Relaxed structures: YNiBi

Films of YNiBi with (110) faces were cut to different thicknesses. Each has the bulk's composition, and bare surfaces. The in-plane lattice was held at the bulk's, and all atoms relaxed.

The (110) surface of YNiBi (F-43m), 6.8 Å film, relaxed in PBEsol:
9
Lattice="4.5191 0 0 0 6.391 0 0 0 17.5148" pbc="T T F"
Bi 2.26 3.199 6.323
Y 2.26 6.376 6.538
Ni 0 4.779 6.683
Bi 0 0.067 8.757
Ni 2.26 1.539 8.757
Y 0 3.24 8.757
Ni 0 4.779 10.832
Y 2.26 6.376 10.977
Bi 2.26 3.199 11.192

The (110) surface of YNiBi (F-43m), 9.0 Å film, relaxed in PBEsol:
12
Lattice="4.5191 0 0 0 6.391 0 0 0 19.7722" pbc="T T F"
Bi 2.26 3.192 6.331
Y 2.26 6.379 6.564
Ni 0 4.77 6.693
Ni 2.26 1.574 8.724
Y 0 3.222 8.717
Bi 0 0.037 8.778
Bi 2.26 3.232 10.994
Ni 0 4.77 11.048
Y 2.26 0.026 11.055
Ni 2.26 1.575 13.079
Y 0 3.183 13.209
Bi 0 6.387 13.441

The (110) surface of YNiBi (F-43m), 11.3 Å film, relaxed in PBEsol:
15
Lattice="4.5191 0 0 0 6.391 0 0 0 22.0296" pbc="T T F"
Bi 2.26 3.181 6.325
Y 2.26 6.366 6.55
Ni 0 4.768 6.688
Ni 2.26 1.568 8.728
Y 0 3.232 8.723
Bi 0 0.048 8.763
Bi 2.26 3.193 11.015
Ni 0 4.818 11.015
Y 2.26 6.389 11.015
Bi 0 0.048 13.266
Ni 2.26 1.568 13.302
Y 0 3.232 13.306
Ni 0 4.768 15.341
Y 2.26 6.366 15.479
Bi 2.26 3.181 15.704

The (110) surface of YNiBi (F-43m), 13.5 Å film, relaxed in PBEsol:
18
Lattice="4.5191 0 0 0 6.391 0 0 0 24.287" pbc="T T F"
Bi 2.26 3.179 6.328
Y 2.26 6.362 6.555
Ni 0 4.763 6.69
Ni 2.26 1.568 8.731
Y 0 3.226 8.722
Bi 0 0.042 8.765
Y 2.26 0.008 11.018
Bi 2.26 3.204 11.002
Ni 0 4.809 11.02
Bi 0 0.008 13.285
Ni 2.26 1.614 13.267
Y 0 3.204 13.269
Bi 2.26 3.238 15.522
Y 2.26 0.031 15.565
Ni 0 4.763 15.556
Ni 2.26 1.568 17.597
Y 0 3.167 17.732
Bi 0 6.374 17.959
